Relaxed structures: CuInSe2

In CuInSe2, one In atom in 7 was replaced by Ga, Ge or Cd. All runs used one cell of 28 atoms, in which the atoms and the lattice relaxed.

Ga substituting for In in CuInSe2 (R3m), 1 in 7, relaxed in PBEsol:
{"group": "R3", "cell": {"a": 10.74, "c": 19.859}, "sites": [["Cu", "3a", 0, 0, 0.4903], ["Cu", "9b", 0.0483, 0.2363, 0.1544], ["Cu", "9b", 0.1443, 0.7134, 0.4919], ["Ga", "3a", 0, 0, 0.0077], ["In", "9b", 0.0484, 0.2409, 0.6759], ["In", "9b", 0.1437, 0.7176, 0.0104], ["Se", "3a", 0, 0, 0.1269], ["Se", "3a", 0, 0, 0.6145], ["Se", "9b", 0.0474, 0.2389, 0.8034], ["Se", "9b", 0.0498, 0.2369, 0.2796], ["Se", "9b", 0.1411, 0.7124, 0.138], ["Se", "9b", 0.1525, 0.7112, 0.6167]]}

Ge substituting for In in CuInSe2 (R3m), 1 in 7, relaxed in PBEsol:
{"group": "R3", "cell": {"a": 10.765, "c": 20.041}, "sites": [["Cu", "3a", 0, 0, 0.4897], ["Cu", "9b", 0.0478, 0.2381, 0.155], ["Cu", "9b", 0.1425, 0.7147, 0.4912], ["Ge", "3a", 0, 0, 0.0138], ["In", "9b", 0.0491, 0.239, 0.676], ["In", "9b", 0.1414, 0.7133, 0.008], ["Se", "3a", 0, 0, 0.1409], ["Se", "3a", 0, 0, 0.6146], ["Se", "9b", 0.0466, 0.239, 0.2805], ["Se", "9b", 0.0478, 0.2375, 0.8031], ["Se", "9b", 0.1412, 0.715, 0.6146], ["Se", "9b", 0.143, 0.714, 0.1352]]}

Cd substituting for In in CuInSe2 (R3m), 1 in 7, relaxed in PBEsol:
{"group": "R3", "cell": {"a": 10.726, "c": 20.124}, "sites": [["Cd", "3a", 0, 0, 0.0111], ["Cu", "3a", 0, 0, 0.4902], ["Cu", "9b", 0.0469, 0.237, 0.1567], ["Cu", "9b", 0.142, 0.7145, 0.4905], ["In", "9b", 0.0511, 0.2406, 0.6761], ["In", "9b", 0.1404, 0.7142, 0.0085], ["Se", "3a", 0, 0, 0.1376], ["Se", "3a", 0, 0, 0.6149], ["Se", "9b", 0.0471, 0.239, 0.2814], ["Se", "9b", 0.0475, 0.2376, 0.8029], ["Se", "9b", 0.1426, 0.7144, 0.6141], ["Se", "9b", 0.1436, 0.7153, 0.1352]]}
